HfZr3C3N (Amm2)

HfZr3C3N was modelled from HfTi3N4 (Cmmm; itself made from TiN by substitution) by replacing Ti by Zr, then replacing 75% of the N by C in an ordered pattern.

Method
Structure relaxed by PBE in the program Quantum ESPRESSO. Relaxed separately: the machine-learned potential PET-MAD-S 1.6.

Computing times, on virtual CPUs of a shared server
Method | k-points | One run
PBE (Quantum ESPRESSO) | 7×7×11 | 3.3 min on 8 CPUs
PET-MAD-S 1.6 | n/a | under 1 s on 1 CPU
One run is the wall time to compute the 8-atom cell from scratch, at fixed geometry with those k-points, plus any analysis of its bands, orbitals and charges, which differs between methods.

The density of states is a broadened average over interpolated bands, and can be 20% or more from the value at the Fermi level itself. The formation energy's elemental references include diamond-cubic C.

Structure
Orthorhombic, Amm2 (No. 38), with a = 3.301 Å, b = 9.334 Å, c = 6.606 Å
C 4d (0, 0.249, 0.000), 2b (1/2, 0, 0.752)
N 2b (1/2, 0, 0.247)
Zr 4e (1/2, 0.250, 0.250), 2a (0, 0, 0.502)
Hf 2a (0, 0, 0.998)

Properties
Property | PBE | PET-MAD-S 1.6
Formation energy (eV/atom) | −1.186 | −1.349
Volume per atom (Å³) | 12.72 | 12.73
Bulk modulus (GPa) | n/a | 216
Density of states within 0.4 eV of E_F (states/eV per atom) | 0.20 | n/a

It has no band gap in PBE, and the states at the Fermi level are mainly Zr d and C p.

Stability
At 0 K, PET-MAD-S 1.6 finds no imaginary vibration in a supercell of 16 atoms. Its PBE energy of mixing from HfZr3N4 and HfZr3C4 in the Cmmm structure is −41 meV/atom.